Relaxed structures: TiSnS4

In TiSnS4, every Sn atom was replaced by Zr, Nb or Hf. Each began in the structure of TiSnS4, and the atoms and the lattice relaxed within its symmetry.

TiZrS4 (P3m1), relaxed in PBE+D3(BJ) (VASP):
{"group": "P3m1", "cell": {"a": 3.513, "c": 11.433}, "sites": [["S", "1a", 0, 0, 0.2423], ["S", "1b", "1/3", "2/3", 0.5076], ["S", "1b", "1/3", "2/3", 0.9946], ["S", "1c", "2/3", "1/3", 0.7559], ["Ti", "1a", 0, 0, 0.8748], ["Zr", "1c", "2/3", "1/3", 0.3747]]}
